Relaxed structures: Pt3In7

In Pt3In7, every In atom was replaced by Mg, Tl or Pb. Each began in the structure of Pt3In7, and the atoms and the lattice relaxed within its symmetry.

Pt3In7 (Im-3m), relaxed in r2SCAN (VASP):
{"group": "Im-3m", "cell": {"a": 9.517}, "sites": [["In", "12d", 0, 0.25, 0.5], ["In", "16f", 0.1626, 0.1626, 0.1626], ["Pt", "12e", 0, 0, 0.3454]]}

Pt3Mg7 (Im-3m), relaxed in PBEsol (Quantum ESPRESSO):
{"group": "Im-3m", "cell": {"a": 9.216}, "sites": [["Mg", "12d", 0, 0.25, 0.5], ["Mg", "16f", 0.157, 0.157, 0.157], ["Pt", "12e", 0, 0, 0.3454]]}

Pt3Tl7 (Im-3m), relaxed in PBEsol (Quantum ESPRESSO):
{"group": "Im-3m", "cell": {"a": 9.737}, "sites": [["Pt", "12e", 0, 0, 0.3489], ["Tl", "12d", 0, 0.25, 0.5], ["Tl", "16f", 0.1628, 0.1628, 0.1628]]}

Pt3Pb7 (Im-3m), relaxed in PBEsol (Quantum ESPRESSO):
{"group": "Im-3m", "cell": {"a": 9.955}, "sites": [["Pb", "12d", 0, 0.25, 0.5], ["Pb", "16f", 0.1637, 0.1637, 0.1637], ["Pt", "12e", 0, 0, 0.3375]]}

Pt3Tl7 (Im-3m), held on the lattice of Pt3In7, relaxed in r2SCAN (VASP):
{"group": "Im-3m", "cell": {"a": 9.517}, "sites": [["Pt", "12e", 0, 0, 0.3468], ["Tl", "12d", 0, 0.25, 0.5], ["Tl", "16f", 0.1637, 0.1637, 0.1637]]}

Pt3Tl7 (Im-3m), held on the lattice of Pt3In7, relaxed in PBEsol (Quantum ESPRESSO):
{"group": "Im-3m", "cell": {"a": 9.434}, "sites": [["Pt", "12e", 0, 0, 0.3474], ["Tl", "12d", 0, 0.25, 0.5], ["Tl", "16f", 0.1637, 0.1637, 0.1637]]}
